Relaxed structures: TaRuIrCo

In TaRuIrCo, every Co atom was replaced by Al, Cu or Rh. Each began in the structure of TaRuIrCo, and the atoms and the lattice relaxed within its symmetry.

TaRuIrCo (Pmmm), relaxed in SCAN+rVV10 (VASP):
{"group": "Pmmm", "cell": {"a": 3.742, "b": 3.763, "c": 3.81}, "sites": [["Co", "1g", 0, 0.5, 0.5], ["Ir", "1d", 0.5, 0, 0.5], ["Ru", "1f", 0.5, 0.5, 0], ["Ta", "1a", 0, 0, 0]]}

TaRuIrAl (Pmmm), relaxed in SCAN+rVV10 (VASP):
{"group": "Pmmm", "cell": {"a": 3.345, "b": 4.131, "c": 4.187}, "sites": [["Al", "1g", 0, 0.5, 0.5], ["Ir", "1d", 0.5, 0, 0.5], ["Ru", "1f", 0.5, 0.5, 0], ["Ta", "1a", 0, 0, 0]]}

TaRuIrAl (Pmmm), relaxed in LAK (VASP):
{"group": "Pmmm", "cell": {"a": 3.398, "b": 4.203, "c": 4.258}, "sites": [["Al", "1g", 0, 0.5, 0.5], ["Ir", "1d", 0.5, 0, 0.5], ["Ru", "1f", 0.5, 0.5, 0], ["Ta", "1a", 0, 0, 0]]}

TaRuIrAl (Pmmm), relaxed in LDA (SIESTA):
{"group": "Pmmm", "cell": {"a": 3.335, "b": 4.111, "c": 4.198}, "sites": [["Al", "1g", 0, 0.5, 0.5], ["Ir", "1d", 0.5, 0, 0.5], ["Ru", "1f", 0.5, 0.5, 0], ["Ta", "1a", 0, 0, 0]]}

TaRuIrCu (Pmmm), relaxed in SCAN+rVV10 (VASP):
{"group": "Pmmm", "cell": {"a": 3.587, "b": 3.896, "c": 3.946}, "sites": [["Cu", "1g", 0, 0.5, 0.5], ["Ir", "1d", 0.5, 0, 0.5], ["Ru", "1f", 0.5, 0.5, 0], ["Ta", "1a", 0, 0, 0]]}

TaRuIrCu (Pmmm), relaxed in LAK (VASP):
{"group": "Pmmm", "cell": {"a": 3.6, "b": 4.02, "c": 4.061}, "sites": [["Cu", "1g", 0, 0.5, 0.5], ["Ir", "1d", 0.5, 0, 0.5], ["Ru", "1f", 0.5, 0.5, 0], ["Ta", "1a", 0, 0, 0]]}

TaRuIrCu (Pmmm), relaxed in LDA (SIESTA):
{"group": "Pmmm", "cell": {"a": 3.588, "b": 3.865, "c": 3.943}, "sites": [["Cu", "1g", 0, 0.5, 0.5], ["Ir", "1d", 0.5, 0, 0.5], ["Ru", "1f", 0.5, 0.5, 0], ["Ta", "1a", 0, 0, 0]]}

TaRuIrRh (Pmmm), relaxed in PBEsol (our DFT code):
{"group": "Pmmm", "cell": {"a": 3.847, "b": 3.86, "c": 3.872}, "sites": [["Ir", "1g", 0, 0.5, 0.5], ["Rh", "1d", 0.5, 0, 0.5], ["Ru", "1f", 0.5, 0.5, 0], ["Ta", "1a", 0, 0, 0]]}

TaRuIrRh (Pmmm), relaxed in SCAN+rVV10 (VASP):
{"group": "Pmmm", "cell": {"a": 3.832, "b": 3.844, "c": 3.858}, "sites": [["Ir", "1g", 0, 0.5, 0.5], ["Rh", "1d", 0.5, 0, 0.5], ["Ru", "1f", 0.5, 0.5, 0], ["Ta", "1a", 0, 0, 0]]}

TaRuIrRh (Pmmm), relaxed in LAK (VASP):
{"group": "Pmmm", "cell": {"a": 3.914, "b": 3.926, "c": 3.934}, "sites": [["Ir", "1d", 0.5, 0, 0.5], ["Rh", "1g", 0, 0.5, 0.5], ["Ru", "1f", 0.5, 0.5, 0], ["Ta", "1a", 0, 0, 0]]}

TaRuIrRh (Pmmm), relaxed in LDA (SIESTA):
{"group": "Pmmm", "cell": {"a": 3.822, "b": 3.833, "c": 3.849}, "sites": [["Ir", "1g", 0, 0.5, 0.5], ["Rh", "1d", 0.5, 0, 0.5], ["Ru", "1f", 0.5, 0.5, 0], ["Ta", "1a", 0, 0, 0]]}

TaRuIrRh (Pmmm), held on the lattice of TaRuIrCo, relaxed in r2SCAN (our DFT code):
{"group": "Pmmm", "cell": {"a": 3.764, "b": 3.796, "c": 3.85}, "sites": [["Ir", "1d", 0.5, 0, 0.5], ["Rh", "1g", 0, 0.5, 0.5], ["Ru", "1f", 0.5, 0.5, 0], ["Ta", "1a", 0, 0, 0]]}

TaRuIrRh (Pmmm), held on the lattice of TaRuIrCo, relaxed in PBEsol (our DFT code):
{"group": "Pmmm", "cell": {"a": 3.762, "b": 3.773, "c": 3.827}, "sites": [["Ir", "1d", 0.5, 0, 0.5], ["Rh", "1g", 0, 0.5, 0.5], ["Ru", "1f", 0.5, 0.5, 0], ["Ta", "1a", 0, 0, 0]]}

TaRuIrRh (Pmmm), held on the lattice of TaRuIrCo, relaxed in SCAN+rVV10 (VASP):
{"group": "Pmmm", "cell": {"a": 3.742, "b": 3.763, "c": 3.81}, "sites": [["Ir", "1d", 0.5, 0, 0.5], ["Rh", "1g", 0, 0.5, 0.5], ["Ru", "1f", 0.5, 0.5, 0], ["Ta", "1a", 0, 0, 0]]}

TaRuIrRh (Pmmm), held on the lattice of TaRuIrCo, relaxed in LAK (VASP):
{"group": "Pmmm", "cell": {"a": 3.788, "b": 3.863, "c": 3.898}, "sites": [["Ir", "1d", 0.5, 0, 0.5], ["Rh", "1g", 0, 0.5, 0.5], ["Ru", "1f", 0.5, 0.5, 0], ["Ta", "1a", 0, 0, 0]]}

TaRuIrRh (Pmmm), held on the lattice of TaRuIrCo, relaxed in LDA (SIESTA):
{"group": "Pmmm", "cell": {"a": 3.732, "b": 3.75, "c": 3.803}, "sites": [["Ir", "1d", 0.5, 0, 0.5], ["Rh", "1g", 0, 0.5, 0.5], ["Ru", "1f", 0.5, 0.5, 0], ["Ta", "1a", 0, 0, 0]]}
